Monoclinic Cd3S3O10 from first principles

This crystal was built from Cd3Se3O10 (P21) by replacing Se by S.

Method
PBEsol: plane-wave DFT (VASP), gave the structure
HSE06@PBE: hybrid DFT (GPAW), at the PBEsol geometry
MACE-MPA-0+D3(BJ): machine-learned potential, relaxed for itself

Computing times, on virtual CPUs of a shared server
Method | k-points | One run
PBEsol (VASP) | 3×4×2 | not given
r2SCAN+D4 (VASP) | 3×4×2 | not given
HSE06@PBE (GPAW) | 2×2×1 | 1.8 min on 16 CPUs
MACE-MPA-0+D3(BJ) | n/a | 1.4 s on 1 CPU
One run is the wall time to compute the 32-atom cell from scratch, at fixed geometry with those k-points, plus any analysis of its bands, orbitals and charges, which differs between methods.

The formation energy's elemental references include the S8 molecule.

Structure
Monoclinic, P21 (No. 4), with a = 8.149 Å, b = 5.191 Å, c = 10.703 Å, β = 109.1°
O 2a (0.903, 0.355, 0.1647), 2a (0.111, 0.609, 0.4690), 2a (0.170, 0.913, 0.3131), 2a (0.170, 0.562, 0.0244), 2a (0.234, 0.017, 0.0497), 2a (0.256, 0.462, 0.3267), 2a (0.450, 0.448, 0.6762), 2a (0.560, 0.587, 0.1794), 2a (0.248, 0.097, 0.5929), 2a (0.206, 0.397, 0.7573)
S 2a (0.751, 0.285, 0.0382), 2a (0.259, 0.696, 0.4157), 2a (0.334, 0.256, 0.7096)
Cd 2a (0.014, 0.260, 0.8756), 2a (0.011, 0.217, 0.3800), 2a (0.396, 0.270, 0.2103)

Properties
Property | Method and value
Band gap (eV) | PBEsol gives 3.47, HSE06@PBE gives 4.99
Formation energy (eV/atom) | PBEsol gives −1.344, MACE-MPA-0+D3(BJ) gives −1.491
Volume per atom (Å³) | PBEsol gives 13.37, MACE-MPA-0+D3(BJ) gives 13.65
Bulk modulus (GPa) | MACE-MPA-0+D3(BJ) gives 52

In PBEsol the gap is nearly direct; the valence edge is mainly O p; the conduction edge is mainly Cd s and O s.

Stability
At 0 K, MACE-MPA-0+D3(BJ) finds no imaginary vibration in a supercell of 64 atoms.